Relaxed structures: K3GaF6

In K3GaF6, every Ga atom was replaced by Sc, Cr, Fe or Co. Each began in the structure of K3GaF6, and the atoms and the lattice relaxed within its symmetry.

K3GaF6 (Fm-3m), unstable to distortion according to a learned potential, relaxed in PBEsol (GPAW):
{"group": "Fm-3m", "cell": {"a": 8.737}, "sites": [["F", "24e", 0, 0, 0.2198], ["Ga", "4a", 0, 0, 0], ["K", "4b", 0, 0, 0.5], ["K", "8c", 0.25, 0.25, 0.25]]}

K3ScF6 (Fm-3m), unstable to distortion according to a learned potential, relaxed in PBEsol (GPAW):
{"group": "Fm-3m", "cell": {"a": 8.929}, "sites": [["F", "24e", 0, 0, 0.2243], ["K", "4b", 0, 0, 0.5], ["K", "8c", 0.25, 0.25, 0.25], ["Sc", "4a", 0, 0, 0]]}

K3CrF6 (Fm-3m), spin-polarized, unstable to distortion according to a learned potential, relaxed in PBEsol (GPAW):
{"group": "Fm-3m", "cell": {"a": 8.699}, "sites": [["Cr", "4a", 0, 0, 0], ["F", "24e", 0, 0, 0.2189], ["K", "4b", 0, 0, 0.5], ["K", "8c", 0.25, 0.25, 0.25]]}

K3FeF6 (Fm-3m), spin-polarized, unstable to distortion according to a learned potential, relaxed in PBEsol (GPAW):
{"group": "Fm-3m", "cell": {"a": 8.787}, "sites": [["F", "24e", 0, 0, 0.2213], ["Fe", "4a", 0, 0, 0], ["K", "4b", 0, 0, 0.5], ["K", "8c", 0.25, 0.25, 0.25]]}

K3CoF6 (Fm-3m), spin-polarized, unstable to distortion according to a learned potential, relaxed in PBEsol (GPAW):
{"group": "Fm-3m", "cell": {"a": 8.728}, "sites": [["Co", "4a", 0, 0, 0], ["F", "24e", 0, 0, 0.2199], ["K", "4b", 0, 0, 0.5], ["K", "8c", 0.25, 0.25, 0.25]]}

K3ScF6 (Fm-3m), held on the lattice of K3GaF6, relaxed in PBEsol (GPAW):
{"group": "Fm-3m", "cell": {"a": 8.737}, "sites": [["F", "24e", 0, 0, 0.2269], ["K", "4b", 0, 0, 0.5], ["K", "8c", 0.25, 0.25, 0.25], ["Sc", "4a", 0, 0, 0]]}
